Relaxed structures: MgZn7Se2Te6

One point defect at a time was put into MgZn7Se2Te6: Se-on-Te antisite (site 5 of 6); Te interstitial. The perfect cell has 32 atoms. Its lattice was held, and the atoms relaxed.

MgZn7Se2Te6 (P1), relaxed in HSE06:
32
Lattice="-7.1298 2.1465 0.0045 0 8.5859 0 -4.528 -2.1465 -14.6205" pbc="T T T"
Te -9.082 0 -14.141
Te -9.082 4.293 -14.141
Zn -6.41 0 -13.881
Zn -6.41 4.293 -13.881
Te -5.815 2.146 -12.454
Te -5.815 6.439 -12.454
Zn -10.374 4.293 -11.807
Zn -10.374 8.586 -11.807
Se -9.856 2.146 -10.556
Se -9.856 6.439 -10.556
Mg -7.324 2.147 -10.114
Mg -7.324 6.44 -10.114
Te -6.462 0 -8.628
Te -6.462 4.293 -8.628
Zn -3.826 0 -8.327
Zn -3.826 4.293 -8.327
Te -3.188 2.146 -6.895
Te -3.188 6.439 -6.895
Zn -7.733 4.293 -6.316
Zn -7.733 8.586 -6.316
Te -7.082 2.147 -4.915
Te -7.082 6.44 -4.915
Zn -4.456 2.146 -4.555
Zn -4.456 6.439 -4.555
Te -3.836 4.293 -3.122
Te -3.836 8.586 -3.122
Zn -1.224 0 -2.592
Zn -1.224 4.293 -2.592
Se -0.628 2.146 -1.391
Se -0.628 6.439 -1.391
Zn -5.315 4.293 -0.891
Zn -5.315 8.586 -0.891

MgZn7Se2Te6 (P1), relaxed in PBEsol:
32
Lattice="-7.0467 2.12 0.0037 0.0013 8.4843 0.0001 -4.4773 -2.1219 -14.4539" pbc="T T T"
Te -8.979 -0.002 -13.985
Te -8.978 4.24 -13.985
Zn -6.343 -0.001 -13.737
Zn -6.342 4.241 -13.737
Te -5.75 2.12 -12.333
Te -5.749 6.362 -12.333
Zn -10.261 4.241 -11.68
Zn -10.26 8.483 -11.68
Se -9.772 2.119 -10.444
Se -9.771 6.361 -10.444
Mg -7.251 2.121 -10.001
Mg -7.25 6.363 -10.001
Te -6.375 0 -8.507
Te -6.374 4.242 -8.507
Zn -3.774 0 -8.224
Zn -3.773 4.242 -8.224
Te -3.141 2.12 -6.812
Te -3.14 6.362 -6.812
Zn -7.638 4.242 -6.23
Zn -7.637 8.484 -6.23
Te -6.993 2.12 -4.85
Te -6.993 6.362 -4.85
Zn -4.397 2.12 -4.502
Zn -4.397 6.362 -4.502
Te -3.788 4.241 -3.084
Te -3.788 8.483 -3.084
Zn -1.209 0 -2.559
Zn -1.208 4.242 -2.559
Se -0.619 2.121 -1.383
Se -0.619 6.363 -1.383
Zn -5.256 4.241 -0.884
Zn -5.255 8.484 -0.884

MgZn7Se2Te6 (P1), relaxed in r2SCAN:
32
Lattice="-7.0967 2.1367 0.006 0.0001 8.5471 0 -4.5037 -2.1369 -14.5471" pbc="T T T"
Te -9.038 0 -14.072
Te -9.038 4.273 -14.072
Zn -6.379 0 -13.82
Zn -6.379 4.273 -13.82
Te -5.786 2.136 -12.402
Te -5.786 6.41 -12.402
Zn -10.328 4.274 -11.75
Zn -10.328 8.547 -11.75
Se -9.821 2.137 -10.503
Se -9.821 6.41 -10.503
Mg -7.294 2.137 -10.064
Mg -7.294 6.411 -10.064
Te -6.426 0 -8.574
Te -6.426 4.274 -8.574
Zn -3.805 0 -8.281
Zn -3.805 4.274 -8.281
Te -3.166 2.137 -6.858
Te -3.166 6.41 -6.858
Zn -7.693 4.274 -6.275
Zn -7.693 8.547 -6.275
Te -7.044 2.137 -4.883
Te -7.044 6.41 -4.883
Zn -4.429 2.137 -4.53
Zn -4.429 6.41 -4.53
Te -3.814 4.273 -3.104
Te -3.814 8.547 -3.104
Zn -1.215 0 -2.576
Zn -1.215 4.274 -2.576
Se -0.623 2.136 -1.387
Se -0.623 6.41 -1.387
Zn -5.292 4.274 -0.887
Zn -5.292 8.547 -0.887

MgZn7Se2Te6 (P1), relaxed in r2SCAN+rVV10:
32
Lattice="-7.0626 2.1261 0.0067 0 8.5044 0 -4.4806 -2.1261 -14.4722" pbc="T T T"
Te -8.995 0 -13.999
Te -8.995 4.252 -13.999
Zn -6.35 0 -13.753
Zn -6.35 4.252 -13.753
Te -5.758 2.126 -12.341
Te -5.758 6.378 -12.341
Zn -10.278 4.252 -11.687
Zn -10.278 8.505 -11.687
Se -9.777 2.126 -10.451
Se -9.777 6.378 -10.451
Mg -7.261 2.126 -10.014
Mg -7.261 6.379 -10.014
Te -6.393 0 -8.527
Te -6.393 4.253 -8.527
Zn -3.785 0 -8.238
Zn -3.785 4.252 -8.238
Te -3.148 2.126 -6.822
Te -3.148 6.378 -6.822
Zn -7.653 4.253 -6.238
Zn -7.653 8.505 -6.238
Te -7.007 2.126 -4.854
Te -7.007 6.379 -4.854
Zn -4.404 2.126 -4.507
Zn -4.404 6.378 -4.507
Te -3.794 4.252 -3.086
Te -3.794 8.504 -3.086
Zn -1.209 0 -2.56
Zn -1.209 4.252 -2.56
Se -0.62 2.126 -1.383
Se -0.62 6.378 -1.383
Zn -5.268 4.252 -0.883
Zn -5.268 8.505 -0.883

A neutral Se-on-Te antisite (site 5 of 6) in MgZn7Se2Te6 (P1), 32-atom cell, relaxed in HSE06:
32
Lattice="-7.1298 2.1465 0.0045 0 8.5859 0 -4.528 -2.1465 -14.6205" pbc="T T T"
Te -9.069 0.005 -14.138
Te -9.076 4.288 -14.129
Zn -6.386 0.008 -13.88
Zn -6.407 4.284 -13.83
Te -5.805 2.13 -12.394
Te -5.814 6.455 -12.419
Zn -10.34 4.29 -11.778
Zn -10.366 8.589 -11.797
Se -9.85 2.132 -10.513
Se -9.808 6.455 -10.536
Mg -7.3 2.034 -10.012
Mg -7.271 6.554 -10.023
Se -6.474 0.003 -8.634
Te -6.475 4.292 -8.647
Zn -3.968 -0.001 -8.349
Zn -3.839 4.294 -8.336
Te -3.225 2.13 -6.917
Te -3.193 6.456 -6.935
Zn -7.694 8.597 -6.452
Zn -7.753 4.282 -6.335
Te -7.093 2.126 -4.951
Te -7.091 6.459 -4.973
Zn -4.467 2.149 -4.565
Zn -4.456 6.438 -4.582
Te -3.838 4.297 -3.137
Te -3.845 8.582 -3.131
Zn -1.229 -0.017 -2.604
Zn -1.217 4.31 -2.618
Se -0.624 2.149 -1.412
Se -0.631 6.436 -1.366
Zn -5.311 4.293 -0.895
Zn -5.308 8.586 -0.883

A neutral Se-on-Te antisite (site 5 of 6) in MgZn7Se2Te6 (P1), 32-atom cell, relaxed in PBEsol:
32
Lattice="-7.0467 2.12 0.0037 0.0013 8.4843 0.0001 -4.4773 -2.1219 -14.4539" pbc="T T T"
Te -8.965 0.004 -13.981
Te -8.975 4.235 -13.973
Zn -6.317 0.008 -13.739
Zn -6.34 4.231 -13.686
Te -5.741 2.103 -12.272
Te -5.75 6.377 -12.3
Zn -10.229 4.238 -11.652
Zn -10.253 8.486 -11.671
Se -9.767 2.106 -10.401
Se -9.72 6.376 -10.426
Mg -7.228 2.004 -9.898
Mg -7.194 6.48 -9.909
Se -6.384 0.003 -8.508
Te -6.388 4.24 -8.529
Zn -3.916 -0.001 -8.243
Zn -3.785 4.242 -8.234
Te -3.146 6.379 -6.852
Te -3.177 2.104 -6.833
Zn -7.599 8.495 -6.363
Zn -7.657 4.229 -6.25
Te -7.003 2.099 -4.885
Te -7.002 6.382 -4.91
Zn -4.407 2.123 -4.511
Zn -4.398 6.36 -4.529
Te -3.79 4.246 -3.098
Te -3.798 8.479 -3.092
Zn -1.214 -0.019 -2.572
Zn -1.2 4.261 -2.587
Se -0.616 2.124 -1.408
Se -0.622 6.36 -1.355
Zn -5.252 4.241 -0.888
Zn -5.248 8.484 -0.875

A neutral Se-on-Te antisite (site 5 of 6) in MgZn7Se2Te6 (P1), 32-atom cell, relaxed in r2SCAN:
32
Lattice="-7.0967 2.1367 0.006 0.0001 8.5471 0 -4.5037 -2.1369 -14.5471" pbc="T T T"
Te -9.025 0.005 -14.068
Te -9.033 4.268 -14.059
Zn -6.354 0.008 -13.82
Zn -6.376 4.264 -13.768
Te -5.785 6.425 -12.368
Te -5.776 2.12 -12.341
Zn -10.295 4.271 -11.721
Zn -10.32 8.55 -11.74
Se -9.815 2.122 -10.461
Se -9.771 6.426 -10.484
Mg -7.27 2.021 -9.96
Mg -7.239 6.527 -9.971
Se -6.437 0.003 -8.579
Te -6.439 4.272 -8.594
Zn -3.947 -0.001 -8.302
Zn -3.817 4.274 -8.291
Te -3.205 2.12 -6.88
Te -3.173 6.427 -6.899
Zn -7.654 8.558 -6.41
Zn -7.713 4.262 -6.296
Te -7.054 2.116 -4.92
Te -7.053 6.43 -4.943
Zn -4.431 6.408 -4.557
Zn -4.44 2.139 -4.539
Te -3.816 4.278 -3.119
Te -3.824 8.543 -3.112
Zn -1.22 -0.018 -2.589
Zn -1.208 4.292 -2.603
Se -0.619 2.14 -1.41
Se -0.626 6.407 -1.361
Zn -5.288 4.274 -0.891
Zn -5.284 8.547 -0.878

A neutral Se-on-Te antisite (site 5 of 6) in MgZn7Se2Te6 (P1), 32-atom cell, relaxed in r2SCAN+rVV10:
32
Lattice="-7.0626 2.1261 0.0067 0 8.5044 0 -4.4806 -2.1261 -14.4722" pbc="T T T"
Te -8.98 0.005 -13.996
Te -8.989 4.247 -13.986
Zn -6.324 0.009 -13.753
Zn -6.346 4.242 -13.699
Te -5.748 2.109 -12.279
Te -5.757 6.394 -12.307
Zn -10.243 4.25 -11.658
Zn -10.269 8.507 -11.679
Se -9.771 2.112 -10.408
Se -9.726 6.394 -10.432
Mg -7.238 2.01 -9.91
Mg -7.205 6.496 -9.921
Se -6.404 0.003 -8.532
Te -6.408 4.251 -8.548
Zn -3.928 0 -8.259
Zn -3.798 4.252 -8.248
Te -3.154 6.395 -6.864
Te -3.187 2.109 -6.844
Zn -7.615 8.516 -6.374
Zn -7.675 4.24 -6.258
Te -7.019 2.105 -4.89
Te -7.017 6.398 -4.915
Zn -4.416 2.129 -4.515
Zn -4.406 6.376 -4.535
Te -3.796 4.257 -3.101
Te -3.804 8.5 -3.094
Zn -1.214 -0.019 -2.572
Zn -1.201 4.271 -2.588
Se -0.616 2.129 -1.407
Se -0.623 6.374 -1.355
Zn -5.264 4.253 -0.887
Zn -5.26 8.504 -0.873

A neutral Te interstitial in MgZn7Se2Te6 (P1), 32-atom cell, relaxed in HSE06:
33
Lattice="-7.1298 2.1465 0.0045 0 8.5859 0 -4.528 -2.1465 -14.6205" pbc="T T T"
Te -9.108 4.303 -14.201
Te -9.133 -0.03 -14.102
Zn -6.452 4.313 -14.01
Zn -6.478 -0.045 -13.789
Te -5.809 2.204 -12.615
Te -5.863 6.347 -12.488
Zn -10.398 4.29 -11.881
Zn -10.412 8.574 -11.785
Se -9.644 2.192 -10.715
Se -9.925 6.392 -10.58
Mg -7.133 2.188 -10.191
Mg -7.373 6.43 -10.128
Te -5.432 -0.001 -9.599
Te -6.459 4.319 -8.589
Zn -3.829 4.292 -8.327
Te -7.845 8.595 -8.332
Zn -3.274 -0.057 -8.181
Te -3.134 2.182 -6.835
Te -3.467 6.379 -6.622
Zn -7.707 4.301 -6.282
Zn -8.04 8.541 -5.758
Te -7.091 2.183 -4.826
Te -7.171 6.353 -4.72
Zn -4.459 2.116 -4.531
Zn -4.604 6.441 -4.249
Te -3.91 4.231 -3.023
Te -3.843 8.621 -3.049
Zn -1.235 0.041 -2.528
Zn -1.326 4.22 -2.446
Se -0.647 6.439 -1.465
Se -0.683 2.114 -1.283
Zn -5.374 8.601 -0.869
Zn -5.381 4.259 -0.806

A neutral Te interstitial in MgZn7Se2Te6 (P1), 32-atom cell, relaxed in PBEsol:
33
Lattice="-7.0467 2.12 0.0037 0.0013 8.4843 0.0001 -4.4773 -2.1219 -14.4539" pbc="T T T"
Te -9 4.253 -14.054
Te -9.029 -0.041 -13.941
Zn -6.379 4.269 -13.876
Zn -6.412 -0.051 -13.632
Te -5.745 2.182 -12.496
Te -5.79 6.267 -12.354
Zn -10.286 4.254 -11.767
Zn -10.295 8.463 -11.654
Se -9.549 2.168 -10.638
Se -9.825 6.316 -10.459
Mg -7.045 2.201 -10.075
Mg -7.282 6.394 -10.007
Te -5.339 0.024 -9.485
Te -6.369 4.301 -8.462
Zn -3.768 4.224 -8.217
Te -7.793 8.548 -8.222
Zn -3.159 -0.112 -8.102
Te -3.088 2.123 -6.772
Te -3.458 6.274 -6.516
Zn -7.616 4.245 -6.195
Zn -7.984 8.435 -5.667
Te -7.003 2.151 -4.77
Te -7.091 6.273 -4.658
Zn -4.4 2.076 -4.501
Zn -4.56 6.356 -4.158
Te -3.872 4.156 -2.982
Te -3.787 8.521 -3.012
Zn -1.212 0.045 -2.501
Zn -1.32 4.164 -2.414
Se -0.636 6.36 -1.469
Se -0.677 2.088 -1.262
Zn -5.315 8.499 -0.872
Zn -5.324 4.199 -0.79

A neutral Te interstitial in MgZn7Se2Te6 (P1), 32-atom cell, relaxed in r2SCAN:
33
Lattice="-7.0967 2.1367 0.006 0.0001 8.5471 0 -4.5037 -2.1369 -14.5471" pbc="T T T"
Te -9.061 4.286 -14.141
Te -9.088 -0.035 -14.036
Zn -6.42 4.294 -13.952
Zn -6.446 -0.047 -13.725
Te -5.778 2.195 -12.567
Te -5.834 6.316 -12.437
Zn -10.346 4.279 -11.835
Zn -10.364 8.531 -11.735
Se -9.592 2.186 -10.69
Se -9.886 6.363 -10.526
Mg -7.091 2.182 -10.138
Mg -7.335 6.423 -10.072
Te -5.389 0.005 -9.533
Te -6.427 4.308 -8.535
Zn -3.811 4.267 -8.278
Te -7.813 8.575 -8.263
Zn -3.22 -0.077 -8.147
Te -3.111 2.161 -6.806
Te -3.471 6.343 -6.57
Zn -7.667 4.281 -6.238
Zn -8.028 8.503 -5.704
Te -7.054 2.171 -4.796
Te -7.14 6.326 -4.687
Zn -4.433 2.101 -4.516
Zn -4.59 6.41 -4.204
Te -3.893 4.203 -3.004
Te -3.818 8.584 -3.034
Zn -1.224 0.042 -2.514
Zn -1.323 4.199 -2.43
Se -0.643 6.409 -1.465
Se -0.679 2.104 -1.276
Zn -5.351 8.563 -0.873
Zn -5.359 4.236 -0.8

A neutral Te interstitial in MgZn7Se2Te6 (P1), 32-atom cell, relaxed in r2SCAN+rVV10:
33
Lattice="-7.0626 2.1261 0.0067 0 8.5044 0 -4.4806 -2.1261 -14.4722" pbc="T T T"
Te -9.015 4.265 -14.073
Te -9.044 -0.037 -13.957
Zn -6.39 4.275 -13.896
Zn -6.419 -0.05 -13.65
Te -5.746 2.187 -12.512
Te -5.804 6.279 -12.373
Zn -10.294 4.262 -11.777
Zn -10.316 8.487 -11.666
Se -9.539 2.176 -10.645
Se -9.84 6.332 -10.471
Mg -7.046 2.172 -10.09
Mg -7.301 6.397 -10.022
Te -5.355 0.005 -9.476
Te -6.393 4.292 -8.493
Zn -3.788 4.253 -8.231
Te -7.78 8.535 -8.206
Zn -3.162 -0.085 -8.118
Te -3.094 2.148 -6.781
Te -3.474 6.316 -6.528
Zn -7.628 4.263 -6.208
Zn -8.013 8.458 -5.651
Te -7.018 2.161 -4.776
Te -7.11 6.29 -4.656
Zn -4.409 2.086 -4.507
Zn -4.573 6.378 -4.164
Te -3.879 4.173 -2.987
Te -3.795 8.546 -3.016
Zn -1.213 0.047 -2.503
Zn -1.323 4.172 -2.41
Se -0.638 6.377 -1.472
Se -0.677 2.091 -1.265
Zn -5.329 8.524 -0.871
Zn -5.337 4.211 -0.792
